Relaxed structures: SiGe

One point defect at a time was put into SiGe: Ge-on-Si antisite (next to 3 Ge and 1 Si); Si vacancy (next to 2 Ge and 2 Si); Si vacancy (next to 1 Ge and 3 Si). The perfect cell has 36 atoms. Its lattice was held, and the atoms relaxed.

A neutral Ge-on-Si antisite (next to 3 Ge and 1 Si) in SiGe (Cm), 36-atom cell, relaxed in PBEsol (GPAW):
36
Lattice="-6.5177 5.8964 0.0005 6.5177 5.8964 -0.0005 4.741 0 -10.0458" pbc="T T T"
Ge -0.012 3.932 -9.17
Ge 6.505 5.895 -9.17
Ge 0.027 7.862 -9.175
Ge 4.127 1.965 -8.822
Si 4.126 5.901 -8.823
Si 4.126 9.822 -8.823
Ge 3.539 7.862 -7.566
Ge 3.522 3.961 -7.548
Ge 10.039 5.867 -7.549
Si 1.167 3.935 -7.071
Si 7.684 5.892 -7.072
Si 1.184 7.862 -7.07
Si 0.631 1.965 -5.865
Si 0.625 5.899 -5.863
Si 0.625 9.825 -5.863
Ge 4.774 3.932 -5.441
Ge -1.744 5.896 -5.44
Ge 4.78 7.862 -5.446
Ge 4.129 1.965 -4.146
Ge -2.384 3.931 -4.147
Ge 4.133 5.897 -4.147
Si 1.754 1.965 -3.8
Si 1.754 5.896 -3.8
Si 1.754 9.827 -3.8
Ge 1.162 3.93 -2.546
Ge 7.68 5.898 -2.547
Ge 1.153 7.862 -2.549
Si -1.195 3.932 -2.06
Si 5.323 5.896 -2.06
Si -1.201 7.862 -2.054
Si -1.76 1.965 -0.876
Si -1.736 5.893 -0.846
Si -1.736 9.831 -0.846
Ge 2.414 3.936 -0.429
Ge -4.104 5.891 -0.429
Ge 2.396 7.862 -0.43

A neutral Si vacancy (next to 2 Ge and 2 Si) in SiGe (Cm), 36-atom cell, relaxed in PBEsol (GPAW):
35
Lattice="-6.5177 5.8964 0.0005 6.5177 5.8964 -0.0005 4.741 0 -10.0458" pbc="T T T"
Ge 0.026 3.929 -9.184
Ge 6.543 5.899 -9.185
Ge 0.009 7.862 -9.196
Si 4.148 5.905 -8.878
Si 4.148 9.819 -8.878
Si 4.128 1.965 -8.841
Ge 3.542 3.928 -7.573
Ge 10.06 5.899 -7.573
Ge 3.54 7.862 -7.588
Si 1.188 3.94 -7.074
Si 7.705 5.887 -7.075
Si 1.16 7.862 -7.074
Si 0.67 1.965 -5.863
Si 0.615 5.893 -5.845
Si 0.615 9.83 -5.845
Ge 4.79 7.862 -5.457
Ge 4.753 3.909 -5.39
Ge -1.765 5.919 -5.389
Ge 4.087 5.927 -4.131
Ge 4.087 9.796 -4.131
Ge -2.215 7.862 -3.907
Si 1.856 1.965 -3.8
Si 1.672 5.969 -3.742
Si 1.672 9.755 -3.742
Ge 1.175 3.921 -2.571
Ge 7.692 5.906 -2.572
Ge 0.738 7.862 -2.439
Si -1.19 3.927 -2.063
Si 5.327 5.9 -2.064
Si -1.655 5.947 -0.939
Si -1.655 9.776 -0.939
Si 4.739 7.862 -0.847
Ge 2.476 3.911 -0.474
Ge -4.042 5.916 -0.474
Ge 2.338 7.862 -0.497

A neutral Si vacancy (next to 1 Ge and 3 Si) in SiGe (Cm), 36-atom cell, relaxed in PBEsol (GPAW):
35
Lattice="-6.5177 5.8964 0.0005 6.5177 5.8964 -0.0005 4.741 0 -10.0458" pbc="T T T"
Ge 6.425 1.975 -9.152
Ge 6.425 9.817 -9.152
Ge 6.463 5.896 -9.148
Si 4.041 1.958 -8.781
Si 4.063 5.896 -8.792
Si 4.041 9.835 -8.781
Ge 3.438 3.946 -7.53
Ge 3.438 7.847 -7.53
Ge -2.935 5.896 -7.426
Si 7.69 5.896 -7.052
Si 1.044 3.941 -7.035
Si 1.044 7.852 -7.035
Si 7.083 3.946 -5.854
Si 7.083 7.846 -5.854
Ge 0.211 5.896 -5.8
Ge 4.701 3.865 -5.416
Ge 4.701 7.927 -5.416
Ge -2.348 4.171 -4.247
Ge -2.348 7.622 -4.247
Ge 4.027 5.896 -4.147
Si 1.76 1.939 -3.818
Si 1.623 5.896 -3.813
Si 1.76 9.853 -3.818
Ge 7.616 5.896 -2.553
Ge 1.127 3.92 -2.537
Ge 1.127 7.873 -2.537
Si -1.251 3.943 -2.077
Si 5.247 5.896 -2.052
Si -1.251 7.849 -2.077
Si 4.709 3.933 -0.842
Si -1.787 5.896 -0.828
Si 4.709 7.86 -0.842
Ge 2.347 3.93 -0.412
Ge -4.182 5.896 -0.415
Ge 2.347 7.863 -0.412
